Crystal record: V4CrFe (P4/mmm)

This crystal was built from V4CrMn (P4/mmm) by replacing Mn by Fe.

Structure relaxed by r2SCAN in our DFT code. Also run on that structure: RPA@r2SCAN (VASP). Relaxed separately: the hybrid HSE06 (our DFT code) and PBEsol (our DFT code).

Computing times, on virtual CPUs of a shared AMD EPYC server
Method | k-points | One run
r2SCAN (our DFT code) | 12×12×4 | 46 s on 1 CPU
r2SCAN (VASP) | 12×12×4 | not given
PBEsol (our DFT code) | 12×12×4 | 32 s on 1 CPU
SCAN+rVV10 (VASP) | 12×12×4 | not given
HSE06 (our DFT code) | 10×10×3 | 63 s on 2 CPUs
HSEsol (our DFT code) | 10×10×3 | 65 s on 2 CPUs
RPA@r2SCAN (VASP) | n/a | not given
One run is the wall time to compute the 6-atom cell from scratch, at fixed geometry with those k-points, plus any analysis of its bands, orbitals and charges, which differs between methods. The RPA's time for a cell covers about twenty starts of its program, on the primitive cell and several k-meshes, which count as one run.

The properties listed below are for a state with no moment on Cr or Fe. The RPA's numerical error is about 5 meV per atom in a crystal with a clear gap and 15 in one without, or at times three times that, so it doesn't resolve smaller differences. Its formation energies count from magnetic elements whose own energies can be 0.1 to 0.2 eV per atom off. HSE06 tends to make a metal's bands too wide and its moments too large, so a GGA is often nearer to measurement. The density of states is a broadened average over interpolated bands, and can be 20% or more from the value at the Fermi level itself.

Formation energy (eV/atom): r2SCAN gives −0.029, HSE06 gives 0.184, PBEsol gives −0.155, RPA@r2SCAN gives −0.120
Volume per atom (Å³): r2SCAN gives 12.24, HSE06 gives 12.05, PBEsol gives 12.01
Bulk modulus (GPa): HSE06 gives 243, PBEsol gives 233
Density of states at E_F (states/eV per atom): r2SCAN gives 0.63, HSE06 gives 0.43, PBEsol gives 0.67
Shear modulus (GPa): PBEsol gives 76
Debye temperature from elasticity (K): PBEsol gives 475
Highest phonon at Γ (cm⁻¹): r2SCAN gives 347, HSE06 gives 374, PBEsol gives 341

It has no band gap in r2SCAN. It has none in HSE06 or HSEsol either.

At 0 K, r2SCAN finds no imaginary vibration at the zone centre.

The crystal is tetragonal (P4/mmm). Its primitive cell in POSCAR format:
V4CrFe
1.0
2.8877 0 0
0 2.8877 0
0 0 8.8069
V Cr Fe
4 1 1
Direct
0 0 0.3384
0 0 0.6616
0.5 0.5 0.1625
0.5 0.5 0.8375
0 0 0
0.5 0.5 0.5